Relaxed structures: Na6LiAgS4

One point defect at a time was put into Na6LiAgS4: Na vacancy (4-fold site); S vacancy (next to 1 Ag); S vacancy (next to 1 Li). The perfect cell has 24 atoms. Its lattice was held, and the atoms relaxed.

Na6LiAgS4 (P-1), relaxed in PBEsol (VASP):
{"group": "P-1", "cell": {"a": 6.381, "b": 6.795, "c": 7.797, "alpha": 115.83, "beta": 113.3, "gamma": 90.0}, "sites": [["Ag", "1c", 0, 0.5, 0], ["Li", "1a", 0, 0, 0], ["Na", "2i", 0.2431, 0.981, 0.475], ["Na", "2i", 0.2432, 0.494, 0.4753], ["Na", "2i", 0.5, 0.25, 0.9999], ["S", "2i", 0.1362, 0.3699, 0.7398], ["S", "2i", 0.3869, 0.1277, 0.2554]]}

A neutral Na vacancy (4-fold site) in Na6LiAgS4 (P-1), 24-atom cell, spin-polarized, relaxed in PBEsol (VASP):
23
Lattice="6.2509 3.1897 -3.3975 6.3583 -3.1902 3.3975 0.1075 -6.38 -6.795" pbc="T T T"
S 10.978 -4.75 -6.829
Ag 6.382 -3.065 -6.747
S 4.813 -4.741 -6.545
Na 6.413 -6.458 -5.177
Na 9.281 -3.224 -5.122
Na 3.193 -3.116 -5.146
Na 9.778 -6.362 -4.965
Na 3.084 -6.328 -5.034
Na 6.316 0.063 -4.965
Li 6.199 -3.415 -3.915
S 4.772 -1.649 -3.547
S 7.921 -4.892 -3.43
S 1.715 -4.571 -3.37
S 10.856 -1.707 -3.3
Na 6.292 -6.359 -1.69
Na 3.44 -3.134 -1.694
Na 3.752 -0.022 -1.668
Na 9.244 0.009 -1.672
Na 9.24 -3.298 -1.602
S 1.782 -1.429 -0.204
Ag 6.322 -3.321 0.169
S 8.061 -1.803 0.394
Li 6.463 -2.995 3.015

A neutral S vacancy (next to 1 Ag) in Na6LiAgS4 (P-1), 24-atom cell, relaxed in PBEsol (VASP):
23
Lattice="6.2509 3.1897 -3.3975 6.3583 -3.1902 3.3975 0.1075 -6.38 -6.795" pbc="T T T"
Li 6.385 -3.159 -9.909
Ag 6.097 -3.473 -6.781
Na 6.452 -6.322 -5.094
Na 3.378 -3.159 -5.094
Na 9.363 -3.21 -5.143
Na 6.313 0.02 -5.124
Na 9.796 -6.306 -5.025
Na 2.99 -6.517 -4.917
Li 6.378 -3.166 -3.62
S 4.863 -7.877 -3.422
S 1.633 -4.767 -3.406
S 8.032 -4.838 -3.387
S 11.025 -1.67 -3.427
S 4.741 -1.482 -3.37
Na 2.901 -0.084 -1.829
Na 9.693 0.034 -1.755
Na 6.431 -6.365 -1.688
Na 3.364 -3.191 -1.713
Na 9.374 -3.19 -1.685
Na 6.348 0.056 -1.703
Ag 6.371 -3.137 -0.038
S 1.677 -1.629 -0.011
S 7.996 -1.435 0

A neutral S vacancy (next to 1 Li) in Na6LiAgS4 (P-1), 24-atom cell, relaxed in PBEsol (VASP):
23
Lattice="6.2509 3.1897 -3.3975 6.3583 -3.1902 3.3975 0.1075 -6.38 -6.795" pbc="T T T"
Ag 6.39 -3.222 -6.891
S 4.727 -4.893 -6.795
Na 3.361 -3.151 -5.15
Na 3.052 -6.431 -5.068
Na 6.392 -6.378 -5.095
Na 9.336 -3.236 -5.141
Na 6.318 0.037 -5.107
Na 9.698 -6.355 -5.048
Li 6.397 -3.145 -3.495
Li 6.454 -9.495 -3.351
S 4.798 -7.892 -3.386
S 7.98 -4.842 -3.4
S 1.72 -4.661 -3.379
S 10.984 -1.719 -3.388
S 4.741 -1.507 -3.416
Na 6.41 -6.368 -1.696
Na 3.48 -3.206 -1.714
Na 9.331 -3.233 -1.652
Na 2.95 -0.053 -1.727
Na 6.281 0.004 -1.67
Na 9.674 -0.019 -1.687
S 7.956 -1.481 -0.008
Ag 6.388 -3.234 0.121
